Relaxed structures: HfTiGe2Si2

In HfTiGe2Si2, one Ti atom in 6 was replaced by Mn or Zr. All runs used one cell of 36 atoms, in which the atoms and the lattice relaxed.

HfTiGe2Si2 (F222), relaxed in r2SCAN:
{"group": "F222", "cell": {"a": 5.008, "b": 8.608, "c": 8.847}, "sites": [["Ge", "8f", 0, 0.1596, 0], ["Hf", "4d", 0.25, 0.25, 0.75], ["Si", "8i", 0.25, 0.0879, 0.25], ["Ti", "4b", 0, 0, 0.5]]}

Mn substituting for Ti in HfTiGe2Si2 (F222), 1 in 6, spin-polarized, relaxed in r2SCAN:
{"group": "C222", "cell": {"a": 8.842, "b": 14.997, "c": 8.605}, "sites": [["Ge", "4i", 0, 0, 0.3421], ["Ge", "4j", 0, 0.5, 0.1543], ["Ge", "8l", 0.0002, 0.1666, 0.1597], ["Ge", "8l", 0.0013, 0.3319, 0.3385], ["Hf", "4k", 0.25, 0.25, 0.7479], ["Hf", "8l", 0.2495, 0.4171, 0.2495], ["Mn", "2c", 0, 0.5, 0.5], ["Si", "4k", 0.25, 0.25, 0.087], ["Si", "4k", 0.25, 0.25, 0.414], ["Si", "8l", 0.2484, 0.4172, 0.5892], ["Si", "8l", 0.2495, 0.0834, 0.9099], ["Ti", "2a", 0, 0, 0], ["Ti", "4g", 0, 0.333, 0], ["Ti", "4h", 0, 0.1664, 0.5]]}

Mn substituting for Ti in HfTiGe2Si2 (F222), 1 in 6, spin-polarized, relaxed in PBEsol:
{"group": "C222", "cell": {"a": 8.798, "b": 14.881, "c": 8.493}, "sites": [["Ge", "4i", 0, 0, 0.3407], ["Ge", "4j", 0, 0.5, 0.1624], ["Ge", "8l", 0.0008, 0.1669, 0.8393], ["Ge", "8l", 0.0012, 0.3331, 0.3383], ["Hf", "4k", 0.25, 0.25, 0.7469], ["Hf", "8l", 0.2496, 0.0833, 0.2486], ["Mn", "2c", 0, 0.5, 0.5], ["Si", "4k", 0.25, 0.25, 0.0852], ["Si", "4k", 0.25, 0.25, 0.4146], ["Si", "8l", 0.2437, 0.4183, 0.5867], ["Si", "8l", 0.2489, 0.0834, 0.9109], ["Ti", "2a", 0, 0, 0], ["Ti", "4g", 0, 0.3334, 0], ["Ti", "4h", 0, 0.1661, 0.5]]}

Zr substituting for Ti in HfTiGe2Si2 (F222), 1 in 6, relaxed in r2SCAN:
{"group": "C222", "cell": {"a": 8.879, "b": 15.097, "c": 8.642}, "sites": [["Ge", "4i", 0, 0, 0.34], ["Ge", "4j", 0, 0.5, 0.1563], ["Ge", "8l", 0.0006, 0.1662, 0.1589], ["Ge", "8l", 0.0008, 0.3309, 0.3387], ["Hf", "4k", 0.25, 0.25, 0.7521], ["Hf", "8l", 0.2499, 0.4166, 0.25], ["Si", "4k", 0.25, 0.25, 0.0889], ["Si", "4k", 0.25, 0.25, 0.4127], ["Si", "8l", 0.2445, 0.0854, 0.5906], ["Si", "8l", 0.2494, 0.4167, 0.9124], ["Ti", "2a", 0, 0, 0], ["Ti", "4g", 0, 0.3332, 0], ["Ti", "4h", 0, 0.1669, 0.5], ["Zr", "2c", 0, 0.5, 0.5]]}

Zr substituting for Ti in HfTiGe2Si2 (F222), 1 in 6, relaxed in PBEsol:
{"group": "C222", "cell": {"a": 8.853, "b": 14.998, "c": 8.56}, "sites": [["Ge", "4i", 0, 0, 0.3388], ["Ge", "4j", 0, 0.5, 0.1576], ["Ge", "8l", 0.0005, 0.1661, 0.1604], ["Ge", "8l", 0.0006, 0.3311, 0.3374], ["Hf", "4k", 0.25, 0.25, 0.7521], ["Hf", "8l", 0.2499, 0.4167, 0.2501], ["Si", "4k", 0.25, 0.25, 0.0876], ["Si", "4k", 0.25, 0.25, 0.4143], ["Si", "8l", 0.2447, 0.0853, 0.5889], ["Si", "8l", 0.2495, 0.4167, 0.914], ["Ti", "2a", 0, 0, 0], ["Ti", "4g", 0, 0.3331, 0], ["Ti", "4h", 0, 0.1669, 0.5], ["Zr", "2c", 0, 0.5, 0.5]]}
